Relaxed structures: MgZn3Se2Te2

In MgZn3Se2Te2, one Zn atom in 12 (next to 1 Se and 3 Te) was replaced by Al, Fe or Sb. All runs used one cell of 32 atoms, in which the atoms and the lattice relaxed.

MgZn3Se2Te2 (P3m1), relaxed in r2SCAN+rVV10:
{"group": "P3m1", "cell": {"a": 4.184, "c": 13.92}, "sites": [["Mg", "1b", "1/3", "2/3", 0.4972], ["Se", "1b", "1/3", "2/3", 0.8233], ["Se", "1c", "2/3", "1/3", 0.0516], ["Te", "1b", "1/3", "2/3", 0.2974], ["Te", "1c", "2/3", "1/3", 0.5825], ["Zn", "1b", "1/3", "2/3", 0.9994], ["Zn", "1c", "2/3", "1/3", 0.2271], ["Zn", "1c", "2/3", "1/3", 0.7714]]}

Al substituting for Zn (next to 1 Se and 3 Te) in MgZn3Se2Te2 (P3m1), 1 in 12, relaxed in r2SCAN:
{"group": "P3m1", "cell": {"a": 8.459, "c": 13.989}, "sites": [["Al", "1a", 0, 0, 0.7733], ["Mg", "1b", "1/3", "2/3", 0.4995], ["Mg", "3d", 0.3337, 0.1668, 0.4995], ["Se", "1a", 0, 0, 0.9468], ["Se", "1b", "1/3", "2/3", 0.1784], ["Se", "3d", 0.001, 0.5005, 0.9499], ["Se", "3d", 0.3326, 0.1663, 0.1772], ["Te", "1a", 0, 0, 0.4179], ["Te", "1b", "1/3", "2/3", 0.7005], ["Te", "3d", 0.3365, 0.1683, 0.7025], ["Te", "3d", 0.5, 0, 0.4175], ["Zn", "1a", 0, 0, 0.227], ["Zn", "1b", "1/3", "2/3", 0.0033], ["Zn", "3d", 0.0061, 0.5031, 0.7761], ["Zn", "3d", 0.3391, 0.1695, 0.0018], ["Zn", "3d", 0.5, 0.0001, 0.2266]]}

Al substituting for Zn (next to 1 Se and 3 Te) in MgZn3Se2Te2 (P3m1), 1 in 12, relaxed in PBEsol:
{"group": "P3m1", "cell": {"a": 8.387, "c": 13.94}, "sites": [["Al", "1a", 0, 0, 0.7736], ["Mg", "1b", "1/3", "2/3", 0.5003], ["Mg", "3d", 0.334, 0.167, 0.5], ["Se", "1a", 0, 0, 0.9482], ["Se", "1b", "1/3", "2/3", 0.1782], ["Se", "3d", 0.0011, 0.5006, 0.9505], ["Se", "3d", 0.3326, 0.1663, 0.1771], ["Te", "1a", 0, 0, 0.4165], ["Te", "1b", "1/3", "2/3", 0.7011], ["Te", "3d", 0.0002, 0.5001, 0.4156], ["Te", "3d", 0.3384, 0.1692, 0.7029], ["Zn", "1a", 0, 0, 0.2267], ["Zn", "1b", "1/3", "2/3", 0.0032], ["Zn", "3d", 0.0063, 0.5032, 0.777], ["Zn", "3d", 0.3384, 0.1692, 0.0018], ["Zn", "3d", 0.5, 0.0001, 0.2259]]}

Al substituting for Zn (next to 1 Se and 3 Te) in MgZn3Se2Te2 (P3m1), 1 in 12, relaxed in r2SCAN+rVV10:
{"group": "P3m1", "cell": {"a": 8.405, "c": 13.939}, "sites": [["Al", "1a", 0, 0, 0.7735], ["Mg", "1b", "1/3", "2/3", 0.4999], ["Mg", "3d", 0.3338, 0.1669, 0.4999], ["Se", "1a", 0, 0, 0.9473], ["Se", "1b", "1/3", "2/3", 0.1783], ["Se", "3d", 0.0011, 0.5005, 0.9501], ["Se", "3d", 0.3326, 0.1663, 0.1771], ["Te", "1a", 0, 0, 0.4173], ["Te", "1b", "1/3", "2/3", 0.7004], ["Te", "3d", 0, 0.5, 0.4167], ["Te", "3d", 0.337, 0.1685, 0.7024], ["Zn", "1a", 0, 0, 0.2271], ["Zn", "1b", "1/3", "2/3", 0.0033], ["Zn", "3d", 0.0062, 0.5031, 0.7764], ["Zn", "3d", 0.3388, 0.1694, 0.0018], ["Zn", "3d", 0.5001, 0.0001, 0.2264]]}

Fe substituting for Zn (next to 1 Se and 3 Te) in MgZn3Se2Te2 (P3m1), 1 in 12, spin-polarized, relaxed in r2SCAN:
{"group": "P3m1", "cell": {"a": 8.408, "c": 13.983}, "sites": [["Fe", "1a", 0, 0, 0.7737], ["Mg", "1b", "1/3", "2/3", 0.5028], ["Mg", "3d", 0.3336, 0.1668, 0.5022], ["Se", "1a", 0, 0, 0.9489], ["Se", "1b", "1/3", "2/3", 0.1766], ["Se", "3d", 0.3336, 0.1668, 0.177], ["Se", "3d", 0.5001, 0.0001, 0.9479], ["Te", "1a", 0, 0, 0.4178], ["Te", "1b", "1/3", "2/3", 0.7025], ["Te", "3d", 0.0003, 0.5002, 0.4179], ["Te", "3d", 0.3316, 0.1658, 0.702], ["Zn", "1a", 0, 0, 0.2289], ["Zn", "1b", "1/3", "2/3", 0.0005], ["Zn", "3d", 0.0001, 0.5001, 0.229], ["Zn", "3d", 0.3339, 0.1669, 0.001], ["Zn", "3d", 0.5003, 0.0006, 0.7723]]}

Fe substituting for Zn (next to 1 Se and 3 Te) in MgZn3Se2Te2 (P3m1), 1 in 12, spin-polarized, relaxed in PBEsol:
{"group": "P3m1", "cell": {"a": 8.335, "c": 13.92}, "sites": [["Fe", "1a", 0, 0, 0.7746], ["Mg", "1b", "1/3", "2/3", 0.5032], ["Mg", "3d", 0.3334, 0.1667, 0.5035], ["Se", "1a", 0, 0, 0.9473], ["Se", "1b", "1/3", "2/3", 0.1765], ["Se", "3d", 0.3333, 0.1667, 0.1765], ["Se", "3d", 0.5, 0, 0.9482], ["Te", "1a", 0, 0, 0.4165], ["Te", "1b", "1/3", "2/3", 0.703], ["Te", "3d", 0.3285, 0.1642, 0.7037], ["Te", "3d", 0.5001, 0.0001, 0.4166], ["Zn", "1a", 0, 0, 0.2284], ["Zn", "1b", "1/3", "2/3", 0.0004], ["Zn", "3d", 0.3334, 0.1667, 0.0005], ["Zn", "3d", 0.5, 0, 0.2283], ["Zn", "3d", 0.5003, 0.0006, 0.7729]]}

Fe substituting for Zn (next to 1 Se and 3 Te) in MgZn3Se2Te2 (P3m1), 1 in 12, spin-polarized, relaxed in r2SCAN+rVV10:
{"group": "P3m1", "cell": {"a": 8.363, "c": 13.937}, "sites": [["Fe", "1a", 0, 0, 0.7742], ["Mg", "1b", "1/3", "2/3", 0.5031], ["Mg", "3d", 0.3337, 0.1669, 0.5025], ["Se", "1a", 0, 0, 0.9492], ["Se", "1b", "1/3", "2/3", 0.1764], ["Se", "3d", 0.3336, 0.1668, 0.1769], ["Se", "3d", 0.5001, 0.0001, 0.9481], ["Te", "1a", 0, 0, 0.4173], ["Te", "1b", "1/3", "2/3", 0.7025], ["Te", "3d", 0.0004, 0.5002, 0.4173], ["Te", "3d", 0.3316, 0.1658, 0.7022], ["Zn", "1a", 0, 0, 0.2287], ["Zn", "1b", "1/3", "2/3", 0.0004], ["Zn", "3d", 0.0001, 0.5001, 0.2287], ["Zn", "3d", 0.3339, 0.1669, 0.001], ["Zn", "3d", 0.5003, 0.0006, 0.7727]]}

Sb substituting for Zn (next to 1 Se and 3 Te) in MgZn3Se2Te2 (P3m1), 1 in 12, spin-polarized, relaxed in r2SCAN:
32
Lattice="8.4047 0 0 -4.2024 7.3198 0.0588 0 0.1131 14.1058" pbc="T T T"
Zn -0.064 2.605 0.086
Zn 4.254 2.605 0.086
Zn -2.107 6.301 0.086
Se -0.036 2.546 2.549
Se 4.227 2.546 2.549
Se 2.095 6.214 2.505
Se -2.107 6.2 2.558
Zn 2.095 1.332 3.219
Zn 0.013 4.972 3.244
Zn 4.178 4.972 3.244
Zn 6.298 1.315 3.289
Te 2.095 1.35 5.89
Te 0.066 4.923 5.878
Te 4.125 4.923 5.878
Te 6.298 1.316 5.954
Mg -2.107 6.149 6.834
Mg 2.095 6.19 7.145
Mg -0.006 2.524 7.162
Mg 4.197 2.524 7.162
Te -2.107 5.282 9.467
Te 0.133 2.379 9.994
Te 4.058 2.379 9.994
Te 2.095 6.199 9.958
Zn 6.298 1.34 10.912
Zn 0.061 4.889 10.944
Zn 4.129 4.889 10.944
Sb 2.095 0.386 11.106
Se 6.298 1.443 13.378
Se -0.039 5.122 13.387
Se 4.23 5.122 13.387
Se 2.095 1.601 13.631
Zn 2.095 6.324 14.138

Sb substituting for Zn (next to 1 Se and 3 Te) in MgZn3Se2Te2 (P3m1), 1 in 12, spin-polarized, relaxed in PBEsol:
32
Lattice="8.3187 0 0 -4.1594 7.2331 -0.0543 0 -0.1052 13.9801" pbc="T T T"
Zn -0.062 2.516 0.016
Zn 4.21 2.516 0.016
Zn -2.086 6.16 0.019
Se 2.074 6.113 2.39
Se -0.022 2.489 2.467
Se 4.17 2.489 2.467
Se -2.086 6.114 2.462
Zn 0.011 4.898 3.145
Zn 4.137 4.898 3.145
Zn 2.074 1.306 3.213
Zn 6.233 1.287 3.219
Te 2.074 1.492 5.845
Te -0.018 4.901 5.753
Te 4.166 4.901 5.753
Te 6.233 1.261 5.853
Mg -2.086 6.262 6.799
Mg 2.074 6.07 6.972
Mg -0.092 2.554 7.131
Mg 4.24 2.554 7.131
Te -2.086 4.734 9.165
Te 2.074 5.878 9.766
Te 0.171 2.09 9.91
Te 3.977 2.09 9.91
Zn 6.233 1.09 10.774
Zn 0.019 4.643 10.767
Zn 4.129 4.643 10.767
Sb 2.074 0.038 10.942
Se 6.233 1.154 13.228
Se -0.043 4.798 13.196
Se 4.191 4.798 13.196
Se 2.074 1.256 13.407
Zn 2.074 5.991 13.916

Sb substituting for Zn (next to 1 Se and 3 Te) in MgZn3Se2Te2 (P3m1), 1 in 12, spin-polarized, relaxed in r2SCAN+rVV10:
32
Lattice="8.3546 0 0 -4.1773 7.2732 0.0332 0 0.0636 14.0362" pbc="T T T"
Zn -0.066 2.579 0.07
Zn 4.231 2.579 0.07
Zn -2.095 6.259 0.068
Se -0.035 2.524 2.523
Se 4.2 2.524 2.523
Se -2.095 6.161 2.527
Se 2.083 6.172 2.469
Zn 2.083 1.324 3.203
Zn 0.013 4.939 3.207
Zn 4.152 4.939 3.207
Zn 6.26 1.303 3.268
Te 0.05 4.901 5.827
Te 4.115 4.901 5.827
Te 6.26 1.307 5.917
Te 2.083 1.38 5.857
Mg -2.095 6.155 6.799
Mg -0.02 2.525 7.142
Mg 4.186 2.525 7.142
Mg 2.083 6.146 7.089
Te -2.095 5.115 9.367
Te 2.083 6.103 9.886
Te 0.151 2.294 9.952
Te 4.015 2.294 9.952
Zn 6.26 1.28 10.849
Zn 0.056 4.807 10.877
Zn 4.11 4.807 10.877
Sb 2.083 0.278 11.045
Se 6.26 1.375 13.305
Se -0.042 5.034 13.308
Se 4.208 5.034 13.308
Se 2.083 1.533 13.534
Zn 2.083 6.227 14.043
